Relaxed structures: TaNbW2Se8

Biaxial strain was applied to TaNbW2Se8 in the (010) plane. Positive strain is tensile. Indices refer to the conventional cell of the ordered crystal (Pmm2). On the hexagonal axes of the simpler crystal in which Nb and Ta aren't told apart, (010) is of the type {0001}. The atoms and the rest of the lattice relaxed, so that the only stress is the imposed one.

TaNbW2Se8 (Pmm2), relaxed in r2SCAN+D3(BJ) (VASP):
{"group": "Pmm2", "cell": {"a": 3.372, "b": 12.947, "c": 5.858}, "sites": [["Nb", "1d", 0.5, 0.5, 0.1759], ["Se", "2g", 0, 0.1265, 0.6668], ["Se", "2g", 0, 0.3673, 0.3331], ["Se", "2h", 0.5, 0.1264, 0.1665], ["Se", "2h", 0.5, 0.3724, 0.8344], ["Ta", "1b", 0, 0.5, 0.6556], ["W", "1a", 0, 0, 0.3336], ["W", "1c", 0.5, 0, 0.8333]]}

TaNbW2Se8 (Pmm2), -1.2% biaxial strain in the (010) plane, relaxed in r2SCAN+D3(BJ) (VASP):
{"group": "Pmm2", "cell": {"a": 3.332, "b": 13.004, "c": 5.787}, "sites": [["Nb", "1d", 0.5, 0.5, 0.1757], ["Se", "2g", 0, 0.127, 0.6667], ["Se", "2g", 0, 0.3669, 0.3331], ["Se", "2h", 0.5, 0.1269, 0.1664], ["Se", "2h", 0.5, 0.3718, 0.8344], ["Ta", "1b", 0, 0.5, 0.6563], ["W", "1a", 0, 0, 0.3335], ["W", "1c", 0.5, 0, 0.8333]]}

TaNbW2Se8 (Pmm2), -1.2% biaxial strain in the (010) plane, relaxed in PBE+D3(BJ) (VASP):
{"group": "Pmm2", "cell": {"a": 3.309, "b": 12.727, "c": 5.737}, "sites": [["Nb", "1d", 0.5, 0.5, 0.1692], ["Se", "2g", 0, 0.1316, 0.6667], ["Se", "2g", 0, 0.364, 0.3335], ["Se", "2h", 0.5, 0.1315, 0.1665], ["Se", "2h", 0.5, 0.3653, 0.8333], ["Ta", "1b", 0, 0.5, 0.6641], ["W", "1a", 0, 0, 0.3334], ["W", "1c", 0.5, 0, 0.8333]]}

TaNbW2Se8 (Pmm2), -2.4% biaxial strain in the (010) plane, relaxed in r2SCAN+D3(BJ) (VASP):
{"group": "Pmm2", "cell": {"a": 3.291, "b": 13.062, "c": 5.717}, "sites": [["Nb", "1d", 0.5, 0.5, 0.1756], ["Se", "2g", 0, 0.1276, 0.6665], ["Se", "2g", 0, 0.3664, 0.3333], ["Se", "2h", 0.5, 0.1275, 0.1662], ["Se", "2h", 0.5, 0.3712, 0.8345], ["Ta", "1b", 0, 0.5, 0.6571], ["W", "1a", 0, 0, 0.3333], ["W", "1c", 0.5, 0, 0.8331]]}

TaNbW2Se8 (Pmm2), -2.4% biaxial strain in the (010) plane, relaxed in PBE+D3(BJ) (VASP):
{"group": "Pmm2", "cell": {"a": 3.269, "b": 12.78, "c": 5.668}, "sites": [["Nb", "1d", 0.5, 0.5, 0.169], ["Se", "2g", 0, 0.1322, 0.6666], ["Se", "2g", 0, 0.3634, 0.3336], ["Se", "2h", 0.5, 0.1322, 0.1665], ["Se", "2h", 0.5, 0.3646, 0.8334], ["Ta", "1b", 0, 0.5, 0.6646], ["W", "1a", 0, 0, 0.3333], ["W", "1c", 0.5, 0, 0.8332]]}

TaNbW2Se8 (Pmm2), -3.6% biaxial strain in the (010) plane, relaxed in r2SCAN+D3(BJ) (VASP):
{"group": "Pmm2", "cell": {"a": 3.251, "b": 13.122, "c": 5.647}, "sites": [["Nb", "1d", 0.5, 0.5, 0.1743], ["Se", "2g", 0, 0.1282, 0.6664], ["Se", "2g", 0, 0.3661, 0.3335], ["Se", "2h", 0.5, 0.1281, 0.1662], ["Se", "2h", 0.5, 0.3703, 0.8342], ["Ta", "1b", 0, 0.5, 0.6588], ["W", "1a", 0, 0, 0.3332], ["W", "1c", 0.5, 0, 0.8331]]}

TaNbW2Se8 (Pmm2), -3.6% biaxial strain in the (010) plane, relaxed in PBE+D3(BJ) (VASP):
{"group": "Pmm2", "cell": {"a": 3.229, "b": 12.844, "c": 5.598}, "sites": [["Nb", "1d", 0.5, 0.5, 0.1685], ["Se", "2g", 0, 0.1328, 0.6666], ["Se", "2g", 0, 0.3629, 0.3336], ["Se", "2h", 0.5, 0.1328, 0.1665], ["Se", "2h", 0.5, 0.3639, 0.8332], ["Ta", "1b", 0, 0.5, 0.665], ["W", "1a", 0, 0, 0.3333], ["W", "1c", 0.5, 0, 0.8333]]}

TaNbW2Se8 (Pmm2), -3.6% biaxial strain in the (010) plane, other dimensions held, relaxed in r2SCAN+D3(BJ) (VASP):
{"group": "Pmm2", "cell": {"a": 3.251, "b": 12.947, "c": 5.647}, "sites": [["Nb", "1d", 0.5, 0.5, 0.1737], ["Se", "2g", 0, 0.1297, 0.6664], ["Se", "2g", 0, 0.3647, 0.3336], ["Se", "2h", 0.5, 0.1296, 0.1662], ["Se", "2h", 0.5, 0.3686, 0.8341], ["Ta", "1b", 0, 0.5, 0.6594], ["W", "1a", 0, 0, 0.3332], ["W", "1c", 0.5, 0, 0.833]]}

TaNbW2Se8 (Pmm2), -3.6% biaxial strain in the (010) plane, other dimensions held, relaxed in PBE+D3(BJ) (VASP):
{"group": "Pmm2", "cell": {"a": 3.229, "b": 12.676, "c": 5.598}, "sites": [["Nb", "1d", 0.5, 0.5, 0.1685], ["Se", "2g", 0, 0.1343, 0.6667], ["Se", "2g", 0, 0.3614, 0.3334], ["Se", "2h", 0.5, 0.1343, 0.1665], ["Se", "2h", 0.5, 0.3624, 0.8333], ["Ta", "1b", 0, 0.5, 0.665], ["W", "1a", 0, 0, 0.3334], ["W", "1c", 0.5, 0, 0.8333]]}
